Orthorhombic HfTa2TiO8 from first principles

HfTa2TiO8 was derived from HfZr2TiO8 (Cmmm; itself made from HfZrO4 by substitution) by replacing Zr by Ta.

Method
We optimised the atoms and lattice with plane-wave PBE in VASP, keeping the symmetry. We then ran r2SCAN (VASP) and the hybrid HSE06 (VASP) on the result. For comparison we relaxed it with the machine-learned potential SevenNet-l3i5.

Computing times, on virtual CPUs of a shared server
Method | k-points | One run
PBE (VASP) | 6×6×5 | 3.5 min on 4 CPUs
r2SCAN (VASP) | 6×6×5 | 22 min on 6 CPUs
HSE06 (VASP) | 3×3×3 | 13 min on 16 CPUs
SevenNet-l3i5 | n/a | 1.2 s on 1 CPU
One run is the wall time to compute the 12-atom cell from scratch, at fixed geometry with those k-points, plus any analysis of its bands, orbitals and charges, which differs between methods.

The density of states is a broadened average over interpolated bands, and can be 20% or more from the value at the Fermi level itself. PBE often misses the gap of magnetic compounds like this one. The spins were started parallel, and another order may lie lower.

Structure
data_HfTa2TiO8
_symmetry_space_group_name_H-M 'Cmmm'
_symmetry_Int_Tables_number 65
_cell_length_a 6.759
_cell_length_b 6.889
_cell_length_c 6.16
_cell_angle_alpha 90
_cell_angle_beta 90
_cell_angle_gamma 90
loop_
_atom_site_label
_atom_site_fract_x
_atom_site_fract_y
_atom_site_fract_z
O1 0 0.1947 0
O2 0.2975 0 0.2547
O3 0 0.2017 0.5
Ti1 0 0.5 0.5
Ta1 0 0 0.258
Hf1 0 0.5 0

Properties
Property | Method and value
Formation energy (eV/atom) | PBE gives −2.951, SevenNet-l3i5 gives −2.940
Spin moment per atom (μB) | PBE gives 0.12, r2SCAN gives 0.15, HSE06 gives 0.17
Volume per atom (Å³) | PBE gives 11.95, SevenNet-l3i5 gives 11.95
Bulk modulus (GPa) | SevenNet-l3i5 gives 200
Density of states within 0.4 eV of E_F (states/eV per atom) | PBE gives 0.45, r2SCAN gives 0.30

It has no band gap in PBE, and the states at the Fermi level are mainly Ti d and Ta d. Local-orbital PBE in the program CP2K has no result, as it didn't converge within the allowed steps.

Stability
At 0 K, SevenNet-l3i5 finds it unstable, with imaginary vibration in a supercell of 48 atoms (down to 96i cm⁻¹).